Relaxed structures: Fe2Co

Films of Fe2Co with (11-20) faces were cut to different thicknesses. Each has the bulk's composition, and bare surfaces. The in-plane lattice was held at the bulk's, and all atoms relaxed.

Fe2Co (P-6m2), relaxed in PBEsol:
{"group": "P-6m2", "cell": {"a": 2.426, "c": 11.574}, "sites": [["Co", "2i", "2/3", "1/3", 0.1667], ["Fe", "1c", "1/3", "2/3", 0], ["Fe", "1f", "2/3", "1/3", 0.5], ["Fe", "2h", "1/3", "2/3", 0.3357]]}

The (11-20) surface of Fe2Co (P-6m2), 3.6 Å film, spin-polarized, relaxed in PBEsol:
18
Lattice="11.5765 0 0 0 4.2028 0 0 0 15.4263" pbc="T T F"
Fe 5.788 3.093 6.344
Fe 3.823 0.859 6.41
Fe 7.754 0.859 6.41
Fe 0 0.767 6.474
Co 1.944 3.508 6.515
Co 9.632 3.508 6.515
Fe 5.788 0.955 7.713
Co 1.962 1.37 7.713
Co 9.615 1.37 7.713
Fe 0 2.937 7.713
Fe 3.931 3.001 7.713
Fe 7.645 3.001 7.713
Co 1.944 3.508 8.911
Co 9.632 3.508 8.911
Fe 0 0.767 8.952
Fe 3.823 0.859 9.016
Fe 7.754 0.859 9.016
Fe 5.788 3.093 9.082

The (11-20) surface of Fe2Co (P-6m2), 3.6 Å film, spin-polarized, relaxed in r2SCAN:
18
Lattice="11.5932 0 0 0 4.2096 0 0 0 15.4263" pbc="T T F"
Fe 0 0.886 6.33
Fe 3.809 1.005 6.32
Fe 7.784 1.005 6.32
Fe 5.797 3.166 6.29
Co 1.968 3.309 6.364
Co 9.625 3.309 6.364
Fe 5.797 1.049 7.713
Co 1.923 1.055 7.713
Co 9.67 1.055 7.713
Fe 0 3.087 7.713
Fe 3.9 3.139 7.713
Fe 7.694 3.139 7.713
Fe 0 0.886 9.096
Fe 3.809 1.005 9.107
Fe 7.784 1.005 9.107
Fe 5.797 3.166 9.136
Co 1.968 3.309 9.062
Co 9.625 3.309 9.062

The (11-20) surface of Fe2Co (P-6m2), 4.9 Å film, spin-polarized, relaxed in PBEsol (doubtful):
24
Lattice="11.5765 0 0 0 4.2028 0 0 0 16.6395" pbc="T T F"
Fe 0 1.323 6.384
Fe 3.845 1.366 6.462
Fe 7.731 1.366 6.462
Fe 5.788 2.832 6.455
Co 1.954 2.863 6.485
Co 9.622 2.863 6.485
Co 1.928 0.794 7.635
Co 9.649 0.794 7.635
Fe 0 3.367 7.648
Fe 5.788 0.727 7.708
Fe 3.88 3.461 7.659
Fe 7.696 3.461 7.659
Fe 5.788 2.828 8.932
Fe 0 1.266 8.992
Fe 3.88 1.36 8.98
Fe 7.696 1.36 8.98
Co 1.928 2.895 9.004
Co 9.649 2.895 9.004
Fe 5.788 0.73 10.184
Co 1.954 0.762 10.154
Co 9.622 0.762 10.154
Fe 3.845 3.467 10.178
Fe 7.731 3.467 10.178
Fe 0 3.424 10.255

The (11-20) surface of Fe2Co (P-6m2), 4.9 Å film, spin-polarized, relaxed in r2SCAN (doubtful):
24
Lattice="11.5932 0 0 0 4.2096 0 0 0 16.6395" pbc="T T F"
Fe 0 1.057 6.223
Fe 3.787 1.051 6.201
Fe 7.806 1.051 6.201
Fe 5.797 3.154 6.184
Co 2 3.155 6.326
Co 9.593 3.155 6.326
Fe 5.797 1.054 7.534
Co 1.912 1.055 7.562
Co 9.682 1.055 7.562
Fe 0 3.159 7.566
Fe 3.89 3.156 7.601
Fe 7.704 3.156 7.601
Fe 3.89 1.052 9.038
Fe 7.704 1.052 9.038
Fe 0 1.054 9.073
Co 1.912 3.16 9.078
Fe 5.797 3.158 9.106
Co 9.682 3.16 9.078
Co 2 1.05 10.313
Co 9.593 1.05 10.313
Fe 0 3.162 10.416
Fe 3.787 3.155 10.439
Fe 7.806 3.155 10.439
Fe 5.797 1.049 10.455

The (11-20) surface of Fe2Co (P-6m2), 6.1 Å film, spin-polarized, relaxed in PBEsol (doubtful):
30
Lattice="11.5765 0 0 0 4.2028 0 0 0 17.8526" pbc="T T F"
Fe 3.858 0.734 6.445
Fe 7.719 0.734 6.445
Fe 0 0.785 6.36
Co 1.975 3.44 6.463
Co 9.602 3.44 6.463
Fe 5.788 3.46 6.474
Co 1.947 1.318 7.614
Co 9.63 1.318 7.614
Fe 0 2.965 7.603
Fe 5.788 1.369 7.705
Fe 3.893 2.837 7.667
Fe 7.684 2.837 7.667
Fe 3.868 0.688 8.926
Fe 7.709 0.688 8.926
Fe 0 0.825 8.926
Co 1.952 3.428 8.926
Co 9.624 3.428 8.926
Fe 5.788 3.51 8.926
Fe 5.788 1.369 10.148
Co 1.947 1.318 10.239
Co 9.63 1.318 10.239
Fe 3.893 2.837 10.185
Fe 7.684 2.837 10.185
Fe 0 2.965 10.25
Fe 3.858 0.734 11.407
Fe 7.719 0.734 11.407
Co 1.975 3.44 11.39
Co 9.602 3.44 11.39
Fe 5.788 3.46 11.379
Fe 0 0.785 11.492

The (11-20) surface of Fe2Co (P-6m2), 6.1 Å film, spin-polarized, relaxed in r2SCAN (doubtful):
30
Lattice="11.5932 0 0 0 4.2096 0 0 0 17.8526" pbc="T T F"
Fe 0 1.058 6.12
Fe 3.78 1.056 6.097
Fe 7.814 1.056 6.097
Fe 5.797 3.161 6.098
Co 1.966 3.151 6.196
Co 9.628 3.151 6.196
Fe 5.797 1.053 7.445
Co 1.914 1.05 7.489
Co 9.679 1.05 7.489
Fe 0 3.158 7.488
Fe 3.86 3.157 7.488
Fe 7.734 3.157 7.488
Fe 0 1.052 8.926
Fe 3.86 1.052 8.926
Fe 7.733 1.052 8.926
Co 1.926 3.156 8.926
Fe 5.797 3.158 8.926
Co 9.667 3.156 8.926
Co 1.914 1.05 10.363
Fe 5.797 1.053 10.407
Co 9.679 1.05 10.363
Fe 0 3.158 10.365
Fe 3.86 3.157 10.365
Fe 7.734 3.157 10.365
Fe 0 1.058 11.733
Co 1.966 3.151 11.656
Co 9.628 3.151 11.656
Fe 3.78 1.056 11.755
Fe 7.814 1.056 11.755
Fe 5.797 3.161 11.755

The (11-20) surface of Fe2Co (P-6m2), 7.3 Å film, spin-polarized, relaxed in PBEsol (doubtful):
36
Lattice="11.5765 0 0 0 4.2028 0 0 0 19.0658" pbc="T T F"
Fe 0 0.111 6.32
Fe 3.906 1.386 6.428
Fe 7.67 1.386 6.428
Fe 5.788 4.061 6.439
Co 1.982 2.831 6.489
Co 9.595 2.831 6.489
Co 1.956 0.712 7.583
Co 9.62 0.712 7.583
Fe 0 2.277 7.552
Fe 5.788 2.015 7.704
Fe 3.883 3.464 7.732
Fe 7.694 3.464 7.732
Fe 0 0.155 8.852
Fe 3.905 1.363 8.908
Fe 7.672 1.363 8.908
Co 1.927 2.763 8.936
Co 9.65 2.763 8.936
Fe 5.788 4.169 8.94
Co 1.927 0.662 10.13
Co 9.65 0.662 10.13
Fe 5.788 2.068 10.126
Fe 0 2.256 10.213
Fe 3.905 3.464 10.157
Fe 7.672 3.464 10.157
Fe 3.883 1.362 11.334
Fe 7.694 1.362 11.334
Fe 5.788 4.117 11.362
Fe 0 0.175 11.514
Co 1.956 2.813 11.483
Co 9.62 2.813 11.483
Co 1.982 0.73 12.577
Co 9.595 0.73 12.577
Fe 5.788 1.959 12.627
Fe 3.906 3.488 12.637
Fe 7.67 3.488 12.637
Fe 0 2.212 12.746
